Relaxed structures: Ga5N2As3

In Ga5N2As3, every Ga atom was replaced by Al or In. Each began in the structure of Ga5N2As3, and the atoms and the lattice relaxed within its symmetry.

Ga5N2As3 (Imm2), relaxed in r2SCAN:
{"group": "Imm2", "cell": {"a": 3.678, "b": 18.379, "c": 5.166}, "sites": [["As", "2a", 0, 0, 0.7493], ["As", "4d", 0, 0.2007, 0.7547], ["Ga", "2b", 0, 0.5, 0.9524], ["Ga", "4d", 0, 0.0995, 0.0533], ["Ga", "4d", 0, 0.3209, 0.9673], ["N", "4d", 0, 0.408, 0.7488]]}

Ga5N2As3 (Imm2), relaxed in PBEsol:
{"group": "Imm2", "cell": {"a": 3.662, "b": 18.355, "c": 5.17}, "sites": [["As", "2b", 0, 0.5, 0.7485], ["As", "4d", 0, 0.2988, 0.7567], ["Ga", "2a", 0, 0, 0.9511], ["Ga", "4d", 0, 0.1783, 0.9666], ["Ga", "4d", 0, 0.4006, 0.0545], ["N", "4d", 0, 0.0917, 0.7474]]}

Al5N2As3 (Imm2), relaxed in PBEsol:
{"group": "Imm2", "cell": {"a": 3.608, "b": 18.262, "c": 5.09}, "sites": [["Al", "2a", 0, 0, 0.9387], ["Al", "4d", 0, 0.1764, 0.9602], ["Al", "4d", 0, 0.4019, 0.0647], ["As", "2b", 0, 0.5, 0.7469], ["As", "4d", 0, 0.2995, 0.761], ["N", "4d", 0, 0.0909, 0.7463]]}

In5N2As3 (Imm2), relaxed in r2SCAN:
{"group": "Imm2", "cell": {"a": 3.98, "b": 20.063, "c": 5.63}, "sites": [["As", "2a", 0, 0, 0.7503], ["As", "4d", 0, 0.2011, 0.7578], ["In", "2b", 0, 0.5, 0.9535], ["In", "4d", 0, 0.0997, 0.0496], ["In", "4d", 0, 0.3196, 0.9706], ["N", "4d", 0, 0.4073, 0.7451]]}

In5N2As3 (Imm2), relaxed in PBEsol:
{"group": "Imm2", "cell": {"a": 3.954, "b": 19.998, "c": 5.623}, "sites": [["As", "2a", 0, 0, 0.75], ["As", "4d", 0, 0.2017, 0.7594], ["In", "2b", 0, 0.5, 0.9527], ["In", "4d", 0, 0.0998, 0.0495], ["In", "4d", 0, 0.3204, 0.9707], ["N", "4d", 0, 0.4075, 0.7441]]}

Al5N2As3 (Imm2), held on the lattice of Ga5N2As3, relaxed in r2SCAN:
{"group": "Imm2", "cell": {"a": 3.679, "b": 18.379, "c": 5.164}, "sites": [["Al", "2b", 0, 0.5, 0.9431], ["Al", "4d", 0, 0.0986, 0.0614], ["Al", "4d", 0, 0.3226, 0.9621], ["As", "2a", 0, 0, 0.748], ["As", "4d", 0, 0.1998, 0.7553], ["N", "4d", 0, 0.4087, 0.7507]]}

Al5N2As3 (Imm2), held on the lattice of Ga5N2As3, relaxed in PBEsol:
{"group": "Imm2", "cell": {"a": 3.664, "b": 18.355, "c": 5.167}, "sites": [["Al", "2a", 0, 0, 0.0596], ["Al", "4d", 0, 0.1765, 0.0392], ["Al", "4d", 0, 0.4019, 0.9357], ["As", "2b", 0, 0.5, 0.2535], ["As", "4d", 0, 0.2998, 0.2415], ["N", "4d", 0, 0.091, 0.2521]]}
